Relaxed structures from a DFT study of Co on B's site in BN (F-43m)

They can include metastable forms and reference structures, such as a clean host or a free molecule. Learned potentials proposed many of the starting structures, and made any amorphous part.

A periodic cell (B63CoN64, charge +1, atomic moments summing to 0.9 μB), relaxed in r2SCAN:
128
Lattice="-7.2194 0 7.2194 0 7.2194 7.2194 -7.2194 7.2194 0" pbc="T T T"
B -1.855 1.851 0.003
B -3.611 3.607 0.005
B -1.834 0.008 1.827
B -3.619 1.805 1.813
B -0.013 1.832 1.828
B -1.811 3.615 1.814
B -3.604 5.407 1.813
B -5.389 7.205 1.827
N -2.71 2.705 2.711
N -4.514 4.508 2.711
N -6.319 6.313 2.706
N -8.124 8.119 2.706
B -3.609 0.002 3.61
B -5.416 1.803 3.614
B -1.81 1.804 3.615
B -7.217 3.609 3.61
B -3.612 3.606 3.614
B -0.007 3.604 3.61
B -9.026 5.411 3.615
B -5.413 5.409 3.615
B -1.808 5.41 3.615
B -7.221 7.216 3.614
B -3.614 7.21 3.61
B -5.417 9.021 3.614
N -4.515 2.703 4.515
N -6.319 4.511 4.512
N -2.709 4.509 4.516
N -8.124 6.314 4.511
N -4.515 6.314 4.512
N -9.928 8.119 4.512
N -6.319 8.119 4.51
N -8.124 9.922 4.512
B -7.229 1.843 5.392
B -9.032 3.618 5.415
B -5.414 3.614 5.412
B -10.82 5.405 5.416
B -7.221 5.414 5.417
B -3.618 5.41 5.413
B -12.599 7.21 5.393
B -9.024 7.216 5.417
B -5.419 7.216 5.417
B -1.845 7.223 5.393
B -10.825 9.023 5.413
B -7.222 9.019 5.417
B -3.622 9.028 5.416
B -9.029 10.819 5.413
B -5.41 10.816 5.415
B -7.214 12.589 5.392
N -6.321 2.712 6.316
N -8.125 4.512 6.317
N -4.515 4.511 6.317
N -9.927 6.313 6.317
N -6.32 6.315 6.317
N -2.714 6.316 6.318
N -11.728 8.116 6.318
N -8.123 8.118 6.317
N -4.515 8.12 6.316
N -9.928 9.922 6.317
N -6.318 9.921 6.316
N -8.122 11.722 6.317
B -5.39 1.83 7.206
B -7.224 3.616 7.223
B -3.611 3.607 7.209
B -9.025 5.413 7.225
B -5.419 5.415 7.221
B -1.834 5.383 7.207
B -10.823 7.213 7.224
B -7.221 7.216 7.222
B -3.62 7.219 7.223
B -9.024 9.018 7.221
B -5.418 9.019 7.223
B -7.218 10.817 7.223
B -5.369 12.581 7.223
N -8.129 2.715 8.123
N -9.927 4.511 8.126
N -6.32 4.512 8.123
N -11.725 6.308 8.123
N -8.123 6.315 8.124
N -4.516 6.315 8.123
N -9.927 8.118 8.123
N -6.319 8.118 8.124
N -2.718 8.124 8.123
N -11.722 9.935 8.124
N -8.123 9.921 8.123
N -4.515 9.922 8.125
N -9.94 11.716 8.126
N -6.314 11.717 8.124
N -13.45 8.212 8.212
N -8.212 13.442 8.21
B -5.417 3.615 9.026
B -7.223 5.414 9.028
B -3.62 5.412 9.025
B -9.024 7.215 9.028
B -5.42 7.218 9.028
B -10.823 9.021 9.025
B -7.22 9.018 9.028
B -9.025 10.817 9.026
B -5.412 10.817 9.033
B -7.211 12.6 9.048
N -8.124 4.512 9.932
N -9.926 6.313 9.931
N -6.32 6.315 9.931
N -11.723 8.12 9.934
N -8.123 8.118 9.931
N -4.517 8.119 9.931
N -13.537 9.935 9.934
N -9.929 9.923 9.925
N -6.319 9.92 9.931
N -11.733 11.728 9.925
N -8.125 11.717 9.935
N -9.939 13.531 9.935
B -5.414 5.409 10.823
B -7.222 7.216 10.833
B -9.028 9.024 10.823
B -10.831 10.826 10.828
N -8.119 6.318 11.744
N -9.947 8.125 11.716
N -6.323 8.115 11.743
N -11.735 9.923 11.727
N -8.13 9.943 11.715
N -13.533 11.709 11.715
N -9.928 11.729 11.727
N -11.716 13.527 11.717
N -8.264 8.263 13.451
N -9.954 9.95 13.537
N -11.708 11.703 13.537
N -13.398 13.388 13.45
Co -7.221 7.215 14.377

A periodic cell (B139CoN140, atomic moments summing to 1.8 μB), relaxed in r2SCAN:
280
Lattice="0 -10.829 -7.2194 10.829 7.2194 0 7.2194 0 10.829" pbc="T T T"
N 2.728 -8.095 -6.312
N 0.993 -9.783 -6.173
N 9.838 -4.655 -6.175
B 3.616 -9.019 -5.408
B 1.809 -7.204 -5.406
B 5.415 -7.219 -5.412
B 7.214 -5.42 -5.408
B 9.012 -3.624 -5.38
B 10.839 -1.758 -5.37
N 2.727 -9.919 -4.485
N 0.904 -8.083 -4.475
N 4.515 -8.119 -4.508
N 2.713 -6.31 -4.51
N 6.316 -6.319 -4.508
N 4.517 -4.51 -4.514
N 8.103 -4.518 -4.486
N 6.322 -2.706 -4.514
N 9.927 -2.703 -4.5
B 1.808 -9.012 -3.594
B 3.612 -7.215 -3.608
B 7.219 -7.223 -3.605
B 1.807 -5.413 -3.61
B 5.415 -5.413 -3.609
B 9.021 -5.425 -3.594
B 3.615 -3.611 -3.614
B 7.212 -3.609 -3.6
B 10.828 -3.608 -3.601
B 9.022 -1.801 -3.603
B 10.828 0.019 -3.593
N 2.709 -8.114 -2.701
N 6.318 -8.122 -2.705
N 4.513 -6.315 -2.708
N 8.12 -6.321 -2.7
N 2.712 -4.517 -2.711
N 6.314 -4.51 -2.704
N 9.925 -4.513 -2.701
N 4.518 -2.71 -2.712
N 8.119 -2.704 -2.702
N 11.73 -2.703 -2.703
N 6.316 -0.903 -2.707
N 9.924 -0.896 -2.7
N 8.118 0.901 -2.706
N 11.731 0.914 -2.697
B 3.61 -9.02 -1.805
B 5.416 -7.215 -1.808
B 3.612 -5.415 -1.805
B 7.218 -5.411 -1.806
B 10.83 -5.416 -1.801
B 1.809 -3.624 -1.814
B 5.415 -3.61 -1.805
B 9.023 -3.608 -1.802
B 12.632 -3.608 -1.805
B 3.618 -1.813 -1.812
B 7.217 -1.804 -1.802
B 10.826 -1.801 -1.802
B 5.411 -0.001 -1.805
B 9.021 0.002 -1.801
B 12.633 0.007 -1.8
B 7.216 1.802 -1.804
B 10.827 1.808 -1.801
N 0.992 -1.049 -1.042
N 4.51 -8.115 -0.909
N 8.124 -8.121 -0.905
N 2.707 -6.314 -0.901
N 6.318 -6.307 -0.911
N 9.927 -6.318 -0.901
N 4.516 -4.515 -0.903
N 8.122 -4.509 -0.902
N 11.732 -4.511 -0.901
N 2.728 -2.733 -0.908
N 6.314 -2.707 -0.901
N 9.926 -2.705 -0.901
N 13.531 -2.704 -0.908
N 4.508 -0.904 -0.903
N 8.118 -0.901 -0.9
N 11.729 -0.898 -0.901
N 6.313 0.9 -0.901
N 9.924 0.904 -0.899
N 8.117 2.702 -0.902
N 11.731 2.706 -0.9
N 9.926 4.498 -0.905
B 5.412 -9.012 -0.015
B 3.608 -7.214 -0.002
B 7.22 -7.202 -0.017
B 5.416 -5.411 -0.004
B 9.026 -5.411 -0.001
B 12.635 -5.415 0
B 3.616 -3.619 -0.001
B 7.219 -3.607 0.001
B 10.83 -3.608 0
B 14.43 -3.608 -0.011
B 1.815 -1.841 -0.017
B 5.411 -1.805 0.002
B 9.023 -1.803 0.001
B 12.631 -1.801 -0.002
B 3.6 -0.002 0.001
B 7.215 -0.001 0.002
B 10.826 0.002 0.002
B 5.409 1.801 0.001
B 9.02 1.802 0.003
B 12.633 1.806 0.002
B 7.209 3.597 0.002
B 10.827 3.603 0.003
B 9.011 5.378 0.016
N 6.317 -8.084 0.865
N 4.509 -6.308 0.898
N 8.124 -6.31 0.898
N 11.732 -6.317 0.902
N 2.707 -4.514 0.905
N 6.316 -4.509 0.901
N 9.929 -4.51 0.901
N 13.538 -4.512 0.902
N 4.509 -2.707 0.903
N 8.121 -2.706 0.903
N 11.733 -2.706 0.901
N 15.321 -2.7 0.875
N 2.692 -0.899 0.899
N 6.313 -0.903 0.904
N 9.925 -0.902 0.904
N 13.532 -0.897 0.898
N 4.507 0.901 0.905
N 8.118 0.9 0.905
N 11.729 0.904 0.903
N 6.309 2.7 0.905
N 9.923 2.701 0.907
N 8.101 4.486 0.91
N 11.729 4.499 0.908
B 7.209 -8.979 1.759
B 5.411 -7.202 1.793
B 9.027 -7.213 1.802
B 3.607 -5.411 1.804
B 7.22 -5.411 1.801
B 10.832 -5.412 1.803
B 5.413 -3.608 1.805
B 9.026 -3.609 1.804
B 12.638 -3.608 1.802
B 16.231 -3.591 1.77
B 3.602 -1.804 1.805
B 7.218 -1.805 1.806
B 10.831 -1.804 1.804
B 14.431 -1.796 1.797
B 1.817 0.017 1.841
B 5.41 -0.002 1.807
B 9.022 -0.002 1.807
B 12.631 0.003 1.804
B 7.215 1.799 1.808
B 10.827 1.802 1.808
B 9.019 3.593 1.817
B 12.632 3.604 1.808
B 10.819 5.369 1.852
N 6.225 -9.782 2.564
N 8.122 -8.109 2.702
N 6.316 -6.311 2.703
N 9.931 -6.312 2.704
N 4.51 -4.511 2.706
N 8.123 -4.511 2.705
N 11.736 -4.51 2.705
N 15.355 -4.508 2.711
N 6.316 -2.708 2.707
N 9.929 -2.707 2.705
N 13.541 -2.705 2.704
N 4.509 -0.903 2.709
N 8.121 -0.905 2.708
N 11.733 -0.902 2.706
N 15.322 -0.875 2.699
N 6.313 0.899 2.71
N 9.926 0.899 2.71
N 13.531 0.908 2.706
N 8.117 2.698 2.714
N 11.729 2.702 2.713
N 9.924 4.475 2.746
N 13.533 4.511 2.709
N 11.729 6.314 2.721
B 9.039 -8.988 3.626
B 7.22 -7.212 3.607
B 10.84 -7.207 3.609
B 5.413 -5.412 3.608
B 9.028 -5.412 3.606
B 12.64 -5.412 3.608
B 7.22 -3.611 3.607
B 10.833 -3.609 3.606
B 14.449 -3.609 3.608
B 5.413 -1.807 3.609
B 9.026 -1.807 3.608
B 12.639 -1.804 3.607
B 16.232 -1.769 3.589
B 3.617 0.001 3.622
B 7.218 -0.004 3.611
B 10.831 -0.002 3.61
B 14.431 0.012 3.605
B 5.416 1.805 3.613
B 9.023 1.797 3.615
B 12.632 1.804 3.61
B 10.827 3.591 3.628
B 14.437 3.609 3.61
B 12.634 5.412 3.617
N 8.124 -6.314 4.509
N 11.74 -6.31 4.512
N 6.316 -4.513 4.509
N 9.932 -4.512 4.508
N 13.543 -4.511 4.511
N 4.51 -2.709 4.511
N 8.123 -2.71 4.509
N 11.737 -2.708 4.508
N 15.355 -2.71 4.506
N 6.316 -0.905 4.511
N 9.929 -0.905 4.51
N 13.541 -0.902 4.508
N 17.147 -0.889 4.513
N 4.517 0.904 4.519
N 8.121 0.898 4.514
N 11.733 0.899 4.513
N 15.339 0.907 4.511
N 9.927 2.695 4.523
N 13.535 2.707 4.513
N 11.732 4.508 4.519
N 13.537 6.316 4.517
B 7.219 -5.417 5.409
B 10.835 -5.411 5.413
B 5.413 -3.611 5.411
B 9.027 -3.615 5.407
B 12.64 -3.608 5.412
B 7.219 -1.81 5.411
B 10.835 -1.808 5.408
B 14.446 -1.804 5.411
B 5.416 -0.001 5.415
B 9.027 -0.004 5.413
B 12.638 -0.002 5.411
B 16.242 0.007 5.415
B 7.221 1.804 5.415
B 10.83 1.797 5.418
B 14.437 1.806 5.414
B 9.025 3.605 5.418
B 12.634 3.608 5.418
B 14.439 5.413 5.415
N 8.123 -4.522 6.305
N 6.316 -2.713 6.31
N 9.932 -2.714 6.307
N 8.124 -0.908 6.311
N 11.739 -0.905 6.309
N 15.342 -0.901 6.317
N 6.318 0.903 6.314
N 9.93 0.897 6.316
N 13.536 0.902 6.317
N 17.143 0.908 6.319
N 11.731 2.704 6.319
N 15.339 2.708 6.316
N 13.537 4.511 6.318
N 15.34 6.316 6.314
B 7.22 -3.628 7.202
B 9.029 -1.818 7.203
B 12.638 -1.805 7.215
B 7.221 -0.003 7.213
B 10.839 -0.005 7.209
B 14.437 0 7.219
B 9.027 1.803 7.214
B 12.633 1.804 7.22
B 16.239 1.804 7.219
B 10.831 3.609 7.219
B 14.438 3.608 7.219
B 16.242 5.411 7.213
N 8.124 -2.746 8.084
N 6.319 -0.906 8.109
N 9.947 -0.912 8.096
N 8.121 0.902 8.11
N 11.73 0.9 8.122
N 9.926 2.707 8.12
N 13.536 2.706 8.122
N 17.142 2.702 8.119
N 15.342 4.51 8.121
B 7.229 -1.853 8.98
B 9.038 -0.019 8.99
B 10.824 1.803 9.024
B 12.634 3.609 9.023
B 16.24 3.602 9.023
B 14.445 5.415 9.023
N 9.913 0.897 9.931
N 11.73 2.707 9.927
N 13.538 4.511 9.926
Co 7.22 0.001 10.826

A periodic cell (B139CoN140, charge +2), relaxed in r2SCAN:
280
Lattice="0 -10.829 -7.2194 10.829 7.2194 0 7.2194 0 10.829" pbc="T T T"
N 2.722 -8.107 -6.312
N 1.001 -9.827 -6.215
N 9.829 -4.608 -6.22
B 3.624 -9.021 -5.41
B 1.809 -7.205 -5.41
B 5.415 -7.22 -5.415
B 7.206 -5.418 -5.41
B 8.981 -3.59 -5.371
B 10.81 -1.761 -5.37
N 2.723 -9.923 -4.496
N 0.906 -8.106 -4.495
N 4.515 -8.121 -4.51
N 2.709 -6.314 -4.51
N 6.315 -6.318 -4.51
N 4.513 -4.511 -4.511
N 8.108 -4.516 -4.497
N 6.315 -2.706 -4.51
N 9.925 -2.705 -4.507
B 1.808 -9.021 -3.594
B 3.611 -7.219 -3.608
B 7.22 -7.221 -3.607
B 1.804 -5.414 -3.609
B 5.412 -5.413 -3.607
B 9.021 -5.418 -3.595
B 3.611 -3.61 -3.611
B 7.207 -3.602 -3.595
B 10.828 -3.61 -3.595
B 5.415 -1.801 -3.609
B 9.015 -1.795 -3.595
B 10.821 0.013 -3.595
N 2.708 -8.121 -2.703
N 6.318 -8.122 -2.706
N 4.512 -6.318 -2.707
N 8.122 -6.317 -2.704
N 2.709 -4.515 -2.708
N 6.315 -4.511 -2.705
N 9.927 -4.512 -2.706
N 4.515 -2.708 -2.707
N 8.12 -2.705 -2.704
N 11.731 -2.707 -2.707
N 6.316 -0.902 -2.705
N 9.925 -0.9 -2.704
N 8.12 0.902 -2.707
N 11.731 0.906 -2.703
B 3.61 -9.026 -1.803
B 5.416 -7.218 -1.806
B 3.612 -5.417 -1.803
B 7.22 -5.411 -1.802
B 10.831 -5.416 -1.8
B 1.809 -3.624 -1.808
B 5.416 -3.609 -1.8
B 9.023 -3.607 -1.799
B 12.632 -3.613 -1.802
B 3.624 -1.809 -1.808
B 7.219 -1.802 -1.799
B 10.826 -1.803 -1.798
B 5.419 0.002 -1.805
B 9.02 0.001 -1.8
B 12.632 0 -1.8
B 7.217 1.802 -1.806
B 10.825 1.803 -1.802
N 1.002 -1.003 -1.003
N 4.511 -8.12 -0.904
N 8.124 -8.12 -0.904
N 2.708 -6.317 -0.901
N 6.318 -6.314 -0.904
N 9.928 -6.316 -0.902
N 4.515 -4.515 -0.901
N 8.123 -4.511 -0.902
N 11.731 -4.513 -0.902
N 2.723 -2.723 -0.906
N 6.317 -2.706 -0.9
N 9.927 -2.707 -0.901
N 13.533 -2.707 -0.905
N 4.513 -0.903 -0.902
N 8.121 -0.901 -0.9
N 11.73 -0.902 -0.901
N 6.316 0.902 -0.902
N 9.925 0.903 -0.901
N 8.119 2.705 -0.903
N 11.732 2.708 -0.901
N 9.925 4.508 -0.904
B 5.411 -9.02 -0.013
B 3.608 -7.218 0.001
B 7.227 -7.207 -0.011
B 5.419 -5.413 0.001
B 9.027 -5.41 0
B 12.631 -5.417 -0.002
B 3.623 -3.622 0.008
B 7.221 -3.608 0.002
B 10.828 -3.609 0.002
B 14.425 -3.617 -0.012
B 1.848 -1.848 0.018
B 5.42 -1.806 0.004
B 9.024 -1.804 0.003
B 12.629 -1.805 0.001
Co 0.005 -0.001 0.002
B 3.623 -0.001 0
B 7.22 -0.001 0.002
B 10.827 -0.001 0.002
B 5.416 1.803 -0.002
B 9.022 1.8 0.001
B 12.634 1.8 0.004
B 7.206 3.596 -0.006
B 10.828 3.596 0.002
B 8.981 5.372 -0.018
N 6.313 -8.108 0.889
N 4.512 -6.315 0.903
N 8.124 -6.315 0.901
N 11.732 -6.317 0.902
N 2.709 -4.514 0.905
N 6.318 -4.512 0.904
N 9.928 -4.511 0.902
N 13.534 -4.514 0.9
N 4.515 -2.71 0.905
N 8.122 -2.707 0.903
N 11.731 -2.707 0.903
N 15.327 -2.704 0.889
N 2.712 -0.904 0.905
N 6.317 -0.902 0.904
N 9.926 -0.902 0.903
N 13.533 -0.901 0.902
N 4.512 0.902 0.904
N 8.122 0.902 0.903
N 11.731 0.902 0.903
N 6.314 2.703 0.903
N 9.926 2.707 0.904
N 8.107 4.497 0.907
N 11.733 4.508 0.905
B 7.237 -8.982 1.764
B 5.411 -7.205 1.802
B 9.034 -7.206 1.796
B 7.222 -5.409 1.805
B 10.83 -5.41 1.802
B 5.42 -3.611 1.809
B 9.025 -3.608 1.805
B 12.629 -3.61 1.803
B 16.201 -3.628 1.763
B 3.623 -1.815 1.815
B 7.222 -1.806 1.806
B 10.827 -1.805 1.806
B 14.424 -1.801 1.802
B 1.848 -0.018 1.849
B 5.42 -0.003 1.807
B 9.024 -0.002 1.806
B 12.63 0.001 1.807
B 7.219 1.8 1.805
B 10.829 1.8 1.808
B 14.44 1.805 1.81
B 9.02 3.595 1.81
B 12.643 3.597 1.816
B 10.847 5.372 1.849
N 6.22 -9.831 2.613
N 8.124 -8.118 2.707
N 6.317 -6.316 2.708
N 9.929 -6.314 2.706
N 4.513 -4.513 2.709
N 8.122 -4.512 2.708
N 11.732 -4.512 2.707
N 15.337 -4.514 2.706
N 6.319 -2.708 2.709
N 9.927 -2.707 2.708
N 13.536 -2.707 2.707
N 4.515 -0.904 2.711
N 8.122 -0.903 2.708
N 11.731 -0.902 2.708
N 15.327 -0.888 2.705
N 6.317 0.901 2.708
N 9.927 0.902 2.708
N 13.534 0.905 2.709
N 8.121 2.704 2.71
N 11.732 2.706 2.71
N 9.923 4.498 2.722
N 13.538 4.51 2.71
N 11.733 6.315 2.712
B 9.067 -8.981 3.593
B 7.219 -7.206 3.61
B 10.842 -7.206 3.603
B 5.413 -5.41 3.612
B 9.026 -5.409 3.607
B 12.632 -5.412 3.607
B 7.221 -3.609 3.61
B 10.828 -3.608 3.608
B 14.425 -3.608 3.61
B 5.419 -1.809 3.612
B 9.025 -1.805 3.608
B 12.629 -1.802 3.611
B 16.2 -1.762 3.629
B 3.623 -0.008 3.624
B 7.221 -0.003 3.609
B 10.829 0 3.61
B 14.426 0.014 3.617
B 5.419 1.803 3.611
B 9.026 1.8 3.611
B 12.633 1.804 3.614
B 10.835 3.597 3.624
B 14.442 3.606 3.615
B 12.642 5.405 3.623
N 8.122 -6.317 4.513
N 11.735 -6.313 4.513
N 6.316 -4.513 4.513
N 9.927 -4.512 4.512
N 13.537 -4.511 4.513
N 4.512 -2.709 4.513
N 8.122 -2.707 4.513
N 11.732 -2.707 4.512
N 15.336 -2.705 4.515
N 6.318 -0.904 4.514
N 9.927 -0.902 4.513
N 13.535 -0.9 4.513
N 17.144 -0.898 4.515
N 4.516 0.902 4.516
N 8.122 0.902 4.513
N 11.732 0.903 4.513
N 15.339 0.905 4.515
N 9.928 2.704 4.515
N 13.536 2.708 4.514
N 11.733 4.51 4.515
N 13.538 6.315 4.515
B 7.216 -5.413 5.413
B 10.83 -5.41 5.413
B 5.412 -3.612 5.412
B 9.024 -3.61 5.41
B 12.63 -3.607 5.415
B 7.219 -1.808 5.41
B 10.83 -1.803 5.411
B 14.425 -1.794 5.424
B 5.417 -0.004 5.414
B 9.027 0 5.41
B 12.633 0.004 5.415
B 16.233 0.013 5.424
B 7.223 1.805 5.411
B 10.833 1.805 5.415
B 14.436 1.808 5.417
B 9.028 3.61 5.416
B 12.636 3.608 5.418
B 14.439 5.409 5.415
N 8.122 -4.516 6.314
N 6.316 -2.711 6.315
N 9.928 -2.709 6.314
N 8.123 -0.903 6.317
N 11.734 -0.902 6.315
N 15.339 -0.9 6.32
N 6.318 0.903 6.318
N 9.929 0.903 6.316
N 13.536 0.904 6.317
N 17.144 0.904 6.32
N 11.733 2.707 6.318
N 15.34 2.707 6.318
N 13.536 4.511 6.318
N 15.339 6.315 6.316
B 7.213 -3.623 7.206
B 9.029 -1.81 7.205
B 7.221 -0.001 7.207
B 10.842 0.006 7.208
B 14.434 0.004 7.224
B 9.034 1.814 7.208
B 12.637 1.807 7.218
B 16.237 1.805 7.22
B 10.833 3.613 7.216
B 14.435 3.606 7.217
B 16.235 5.404 7.207
N 8.126 -2.723 8.107
N 6.315 -0.905 8.118
N 9.942 -0.907 8.107
N 8.124 0.904 8.119
N 11.734 0.904 8.12
N 9.929 2.709 8.12
N 13.536 2.707 8.121
N 17.144 2.705 8.121
N 15.339 4.51 8.12
B 7.202 -1.848 8.981
B 9.066 0.017 8.982
B 10.842 1.813 9.015
B 12.634 3.61 9.019
B 16.233 3.597 9.016
B 14.426 5.406 9.015
N 9.931 0.904 9.926
N 11.733 2.709 9.925
N 13.535 4.511 9.925

A periodic cell (B139CoN140, charge -2, atomic moments summing to 1.8 μB), relaxed in r2SCAN:
280
Lattice="0 -10.829 -7.2194 10.829 7.2194 0 7.2194 0 10.829" pbc="T T T"
N 2.745 -8.089 -6.311
N 1.043 -9.789 -6.176
N 9.789 -4.653 -6.177
B 3.615 -9.021 -5.403
B 1.814 -7.215 -5.409
B 5.416 -7.221 -5.408
B 7.216 -5.42 -5.406
B 9.021 -3.642 -5.413
B 10.862 -1.8 -5.413
N 2.742 -9.922 -4.473
N 0.908 -8.085 -4.478
N 4.52 -8.12 -4.503
N 2.717 -6.31 -4.51
N 6.312 -6.322 -4.504
N 4.519 -4.512 -4.515
N 8.088 -4.517 -4.477
N 6.319 -2.707 -4.515
N 9.929 -2.709 -4.51
B 1.811 -9.015 -3.604
B 3.613 -7.217 -3.607
B 7.217 -7.223 -3.602
B 1.812 -5.415 -3.612
B 5.416 -5.416 -3.607
B 9.017 -5.423 -3.602
B 3.618 -3.614 -3.614
B 7.213 -3.614 -3.603
B 10.827 -3.609 -3.62
B 5.422 -1.809 -3.617
B 9.032 -1.811 -3.619
B 10.835 0.012 -3.601
N 2.71 -8.112 -2.7
N 6.318 -8.124 -2.701
N 4.514 -6.316 -2.707
N 8.117 -6.324 -2.697
N 2.717 -4.519 -2.714
N 6.312 -4.511 -2.7
N 9.923 -4.514 -2.703
N 4.524 -2.713 -2.715
N 8.121 -2.706 -2.704
N 11.728 -2.703 -2.708
N 6.32 -0.903 -2.711
N 9.925 -0.898 -2.706
N 8.121 0.901 -2.709
N 11.732 0.915 -2.699
B 3.608 -9.018 -1.805
B 5.414 -7.216 -1.806
B 3.614 -5.415 -1.807
B 7.217 -5.414 -1.806
B 10.826 -5.415 -1.806
B 1.818 -3.617 -1.81
B 5.416 -3.614 -1.805
B 9.024 -3.61 -1.808
B 12.627 -3.606 -1.813
B 3.621 -1.818 -1.811
B 7.221 -1.806 -1.808
B 10.828 -1.802 -1.811
B 5.415 -0.004 -1.805
B 9.024 0 -1.807
B 12.633 0.008 -1.804
B 7.221 1.804 -1.804
B 10.831 1.813 -1.801
N 1.069 -1.072 -1.048
N 4.506 -8.112 -0.91
N 8.123 -8.126 -0.9
N 2.705 -6.311 -0.903
N 6.319 -6.308 -0.911
N 9.926 -6.321 -0.899
N 4.524 -4.522 -0.902
N 8.122 -4.511 -0.901
N 11.729 -4.512 -0.902
N 2.753 -2.751 -0.907
N 6.32 -2.708 -0.902
N 9.925 -2.704 -0.903
N 13.522 -2.704 -0.915
N 4.518 -0.908 -0.904
N 8.121 -0.902 -0.901
N 11.726 -0.896 -0.904
N 6.318 0.9 -0.902
N 9.923 0.904 -0.902
N 8.12 2.703 -0.901
N 11.733 2.709 -0.902
N 9.93 4.507 -0.899
B 5.406 -9.013 -0.008
B 3.605 -7.211 -0.004
B 7.215 -7.209 -0.012
B 5.416 -5.415 -0.004
B 9.024 -5.417 0.001
B 12.633 -5.414 0.001
B 3.623 -3.622 -0.005
B 7.22 -3.61 0
B 10.828 -3.608 -0.004
B 14.424 -3.603 -0.015
B 1.812 -1.813 -0.023
B 5.413 -1.807 0
B 9.024 -1.804 -0.001
B 12.628 -1.798 -0.008
B 3.602 -0.006 0.003
B 7.217 -0.001 0.001
B 10.825 0.006 -0.002
B 5.408 1.798 0.004
B 9.022 1.807 0.003
B 12.631 1.813 -0.001
B 7.209 3.598 0.007
B 10.83 3.62 0.004
B 9.015 5.406 0.038
N 6.31 -8.08 0.861
N 4.505 -6.305 0.896
N 8.123 -6.313 0.9
N 11.73 -6.318 0.902
N 2.705 -4.511 0.903
N 6.319 -4.511 0.902
N 9.927 -4.51 0.901
N 13.531 -4.511 0.899
N 4.518 -2.71 0.905
N 8.123 -2.707 0.903
N 11.728 -2.704 0.898
N 15.298 -2.698 0.859
N 2.716 -0.903 0.903
N 6.318 -0.904 0.906
N 9.925 -0.901 0.903
N 13.522 -0.892 0.893
N 4.513 0.899 0.907
N 8.118 0.9 0.906
N 11.724 0.907 0.901
N 6.307 2.696 0.906
N 9.92 2.705 0.906
N 8.086 4.476 0.909
N 11.727 4.506 0.902
B 7.182 -9.003 1.791
B 5.402 -7.208 1.796
B 9.018 -7.227 1.811
B 7.219 -5.417 1.804
B 10.829 -5.416 1.804
B 5.413 -3.609 1.805
B 9.025 -3.611 1.804
B 12.636 -3.606 1.802
B 16.221 -3.571 1.789
B 3.604 -1.798 1.799
B 7.219 -1.806 1.806
B 10.83 -1.803 1.803
B 14.428 -1.79 1.794
B 1.806 0.029 1.806
B 5.41 -0.002 1.809
B 9.023 0.001 1.806
B 12.627 0.009 1.8
B 7.214 1.8 1.811
B 10.823 1.811 1.806
B 14.43 1.813 1.801
B 9.016 3.604 1.816
B 12.622 3.618 1.798
B 10.798 5.414 1.806
N 6.138 -9.747 2.544
N 8.119 -8.117 2.708
N 6.314 -6.312 2.703
N 9.931 -6.315 2.706
N 4.509 -4.509 2.706
N 8.125 -4.512 2.706
N 11.733 -4.511 2.703
N 15.335 -4.506 2.708
N 6.32 -2.709 2.708
N 9.928 -2.707 2.706
N 13.533 -2.702 2.7
N 4.516 -0.905 2.713
N 8.122 -0.904 2.708
N 11.729 -0.899 2.704
N 15.294 -0.854 2.698
N 6.316 0.897 2.713
N 9.924 0.9 2.71
N 13.519 0.919 2.705
N 8.114 2.696 2.716
N 11.724 2.708 2.711
N 9.919 4.477 2.745
N 13.531 4.515 2.706
N 11.726 6.321 2.714
B 9.034 -9.017 3.648
B 7.218 -7.228 3.608
B 10.842 -7.211 3.616
B 5.413 -5.414 3.607
B 9.028 -5.42 3.609
B 12.643 -5.411 3.611
B 7.221 -3.613 3.609
B 10.835 -3.611 3.606
B 14.449 -3.605 3.609
B 5.413 -1.805 3.611
B 9.025 -1.807 3.61
B 12.639 -1.803 3.604
B 16.231 -1.789 3.581
B 3.619 0.006 3.623
B 7.218 -0.004 3.616
B 10.829 0.001 3.61
B 14.424 0.018 3.6
B 5.416 1.804 3.618
B 9.021 1.8 3.617
B 12.625 1.813 3.607
B 10.819 3.601 3.622
B 14.432 3.615 3.606
B 12.624 5.423 3.604
N 8.126 -6.317 4.509
N 11.745 -6.309 4.513
N 6.318 -4.512 4.51
N 9.933 -4.514 4.507
N 13.539 -4.511 4.512
N 4.511 -2.708 4.511
N 8.125 -2.711 4.51
N 11.736 -2.708 4.506
N 15.336 -2.707 4.506
N 6.319 -0.906 4.514
N 9.929 -0.906 4.51
N 13.535 -0.899 4.506
N 17.147 -0.893 4.508
N 4.522 0.903 4.526
N 8.121 0.896 4.517
N 11.731 0.902 4.513
N 15.338 0.91 4.51
N 9.925 2.694 4.526
N 13.534 2.71 4.513
N 11.729 4.511 4.518
N 13.536 6.317 4.516
B 7.223 -5.422 5.409
B 10.838 -5.414 5.414
B 5.415 -3.609 5.414
B 9.03 -3.617 5.409
B 12.642 -3.61 5.411
B 7.222 -1.808 5.418
B 10.837 -1.809 5.409
B 14.447 -1.811 5.402
B 5.418 0.001 5.423
B 9.025 -0.006 5.42
B 12.64 -0.003 5.407
B 16.252 -0.004 5.405
B 7.219 1.801 5.423
B 10.826 1.797 5.421
B 14.441 1.806 5.413
B 9.021 3.602 5.421
B 12.632 3.612 5.415
B 14.438 5.416 5.414
N 8.126 -4.523 6.304
N 6.318 -2.71 6.313
N 9.937 -2.716 6.305
N 8.126 -0.909 6.316
N 11.745 -0.905 6.304
N 15.344 -0.904 6.312
N 6.318 0.903 6.32
N 9.929 0.895 6.318
N 13.538 0.903 6.315
N 17.146 0.907 6.317
N 11.731 2.705 6.319
N 15.341 2.711 6.318
N 13.537 4.512 6.32
N 15.339 6.316 6.315
B 7.227 -3.623 7.207
B 9.036 -1.817 7.211
B 7.222 -0.002 7.232
B 10.844 -0.011 7.209
B 14.444 -0.004 7.213
B 9.018 1.793 7.231
B 12.635 1.803 7.221
B 16.245 1.805 7.219
B 10.826 3.603 7.225
B 14.443 3.614 7.224
B 16.251 5.421 7.228
N 8.131 -2.747 8.082
N 6.321 -0.9 8.12
N 9.967 -0.913 8.084
N 8.12 0.896 8.123
N 11.737 0.9 8.12
N 9.925 2.701 8.126
N 13.539 2.707 8.122
N 17.145 2.705 8.12
N 15.344 4.515 8.125
B 7.26 -1.825 9.014
B 9.044 -0.043 9.016
B 10.825 1.794 9.033
B 12.634 3.608 9.026
B 16.252 3.616 9.032
B 14.445 5.423 9.031
N 9.934 0.895 9.93
N 11.736 2.706 9.927
N 13.534 4.511 9.926
Co 7.203 0.016 10.762
